Relaxed structures: Ti8C5

In Ti8C5, one Ti atom in 16 (3-fold site) was replaced by Sn or Pt. All runs used one cell of 26 atoms, in which the atoms and the lattice relaxed.

Sn substituting for Ti (3-fold site) in Ti8C5 (R-3m), 1 in 16, relaxed in r2SCAN:
{"group": "R3m", "cell": {"a": 6.141, "c": 29.801}, "sites": [["C", "3a", 0, 0, 0.2497], ["C", "3a", 0, 0, 0.4991], ["C", "3a", 0, 0, 0.7499], ["C", "3a", 0, 0, 0], ["C", "9b", 0.0003, 0.5001, 0.2503], ["C", "9b", 0.1725, 0.3451, 0.0806], ["Sn", "3a", 0, 0, 0.1332], ["Ti", "3a", 0, 0, 0.3755], ["Ti", "3a", 0, 0, 0.6222], ["Ti", "3a", 0, 0, 0.8787], ["Ti", "9b", 0.0092, 0.5046, 0.6226], ["Ti", "9b", 0.0114, 0.5057, 0.1217], ["Ti", "9b", 0.1728, 0.3457, 0.7108], ["Ti", "9b", 0.173, 0.346, 0.2112]]}

Sn substituting for Ti (3-fold site) in Ti8C5 (R-3m), 1 in 16, relaxed in PBEsol:
{"group": "R3m", "cell": {"a": 6.095, "c": 29.559}, "sites": [["C", "3a", 0, 0, 0.2498], ["C", "3a", 0, 0, 0.4992], ["C", "3a", 0, 0, 0.7498], ["C", "3a", 0, 0, 0.9999], ["C", "9b", 0.0002, 0.5001, 0.2504], ["C", "9b", 0.1726, 0.3452, 0.0806], ["Sn", "3a", 0, 0, 0.1334], ["Ti", "3a", 0, 0, 0.3752], ["Ti", "3a", 0, 0, 0.6224], ["Ti", "3a", 0, 0, 0.8785], ["Ti", "9b", 0.0092, 0.5046, 0.6227], ["Ti", "9b", 0.0112, 0.5056, 0.1217], ["Ti", "9b", 0.1727, 0.3454, 0.2112], ["Ti", "9b", 0.1727, 0.3454, 0.7107]]}

Sn substituting for Ti (3-fold site) in Ti8C5 (R-3m), 1 in 16, relaxed in r2SCAN+SOC:
{"group": "R3m", "cell": {"a": 6.141, "c": 29.803}, "sites": [["C", "3a", 0, 0, 0], ["C", "3a", 0, 0, 0.2501], ["C", "3a", 0, 0, 0.5009], ["C", "3a", 0, 0, 0.7503], ["C", "9b", 0.0118, 0.5059, 0.2527], ["C", "9b", 0.1668, 0.3336, 0.083], ["Sn", "3a", 0, 0, 0.8667], ["Ti", "3a", 0, 0, 0.1213], ["Ti", "3a", 0, 0, 0.3778], ["Ti", "3a", 0, 0, 0.6245], ["Ti", "9b", 0.0124, 0.5062, 0.6225], ["Ti", "9b", 0.0127, 0.5063, 0.1221], ["Ti", "9b", 0.1713, 0.3425, 0.7108], ["Ti", "9b", 0.1724, 0.3447, 0.2117]]}

Sn substituting for Ti (3-fold site) in Ti8C5 (R-3m), 1 in 16, relaxed in HSE06:
{"group": "R3m", "cell": {"a": 6.105, "c": 29.669}, "sites": [["C", "3a", 0, 0, 0.2498], ["C", "3a", 0, 0, 0.4991], ["C", "3a", 0, 0, 0.7499], ["C", "3a", 0, 0, 0.9999], ["C", "9b", 0.0001, 0.5, 0.2503], ["C", "9b", 0.1728, 0.3456, 0.0806], ["Sn", "3a", 0, 0, 0.1331], ["Ti", "3a", 0, 0, 0.3756], ["Ti", "3a", 0, 0, 0.6219], ["Ti", "3a", 0, 0, 0.8788], ["Ti", "9b", 0.0094, 0.5047, 0.6224], ["Ti", "9b", 0.0115, 0.5058, 0.1217], ["Ti", "9b", 0.1729, 0.3457, 0.711], ["Ti", "9b", 0.173, 0.346, 0.2113]]}

Pt substituting for Ti (3-fold site) in Ti8C5 (R-3m), 1 in 16, relaxed in r2SCAN:
{"group": "R3m", "cell": {"a": 6.103, "c": 29.53}, "sites": [["C", "3a", 0, 0, 0.2512], ["C", "3a", 0, 0, 0.5011], ["C", "3a", 0, 0, 0.7497], ["C", "3a", 0, 0, 0.9996], ["C", "9b", 0.0032, 0.5016, 0.2499], ["C", "9b", 0.1673, 0.3346, 0.0838], ["Pt", "3a", 0, 0, 0.8718], ["Ti", "3a", 0, 0, 0.1211], ["Ti", "3a", 0, 0, 0.3786], ["Ti", "3a", 0, 0, 0.6224], ["Ti", "9b", 0.0047, 0.5023, 0.1243], ["Ti", "9b", 0.0114, 0.5057, 0.6225], ["Ti", "9b", 0.1695, 0.339, 0.2102], ["Ti", "9b", 0.1708, 0.3415, 0.7108]]}

Pt substituting for Ti (3-fold site) in Ti8C5 (R-3m), 1 in 16, relaxed in PBEsol:
{"group": "R3m", "cell": {"a": 6.057, "c": 29.288}, "sites": [["C", "3a", 0, 0, 0.0004], ["C", "3a", 0, 0, 0.2503], ["C", "3a", 0, 0, 0.499], ["C", "3a", 0, 0, 0.7489], ["C", "9b", 0.0013, 0.5006, 0.2495], ["C", "9b", 0.1682, 0.3364, 0.0836], ["Pt", "3a", 0, 0, 0.1273], ["Ti", "3a", 0, 0, 0.3775], ["Ti", "3a", 0, 0, 0.6218], ["Ti", "3a", 0, 0, 0.8785], ["Ti", "9b", 0.0051, 0.5026, 0.1233], ["Ti", "9b", 0.0081, 0.504, 0.6226], ["Ti", "9b", 0.169, 0.3379, 0.209], ["Ti", "9b", 0.1719, 0.3438, 0.7106]]}

Pt substituting for Ti (3-fold site) in Ti8C5 (R-3m), 1 in 16, relaxed in r2SCAN+SOC:
{"group": "R3m", "cell": {"a": 6.103, "c": 29.528}, "sites": [["C", "3a", 0, 0, 0.0004], ["C", "3a", 0, 0, 0.2503], ["C", "3a", 0, 0, 0.4989], ["C", "3a", 0, 0, 0.7488], ["C", "9b", 0.0013, 0.5006, 0.2495], ["C", "9b", 0.1682, 0.3364, 0.0835], ["Pt", "3a", 0, 0, 0.1279], ["Ti", "3a", 0, 0, 0.3776], ["Ti", "3a", 0, 0, 0.6214], ["Ti", "3a", 0, 0, 0.8789], ["Ti", "9b", 0.0056, 0.5028, 0.1232], ["Ti", "9b", 0.0082, 0.5041, 0.6226], ["Ti", "9b", 0.169, 0.338, 0.209], ["Ti", "9b", 0.1723, 0.3447, 0.7108]]}

Pt substituting for Ti (3-fold site) in Ti8C5 (R-3m), 1 in 16, relaxed in HSE06:
{"group": "R3m", "cell": {"a": 6.068, "c": 29.407}, "sites": [["C", "3a", 0, 0, 0.0004], ["C", "3a", 0, 0, 0.2504], ["C", "3a", 0, 0, 0.4988], ["C", "3a", 0, 0, 0.7484], ["C", "9b", 0.0011, 0.5006, 0.2495], ["C", "9b", 0.1683, 0.3365, 0.0835], ["Pt", "3a", 0, 0, 0.1279], ["Ti", "3a", 0, 0, 0.378], ["Ti", "3a", 0, 0, 0.621], ["Ti", "3a", 0, 0, 0.8792], ["Ti", "9b", 0.0054, 0.5027, 0.1231], ["Ti", "9b", 0.0083, 0.5042, 0.6225], ["Ti", "9b", 0.1691, 0.3381, 0.2091], ["Ti", "9b", 0.1725, 0.345, 0.7109]]}
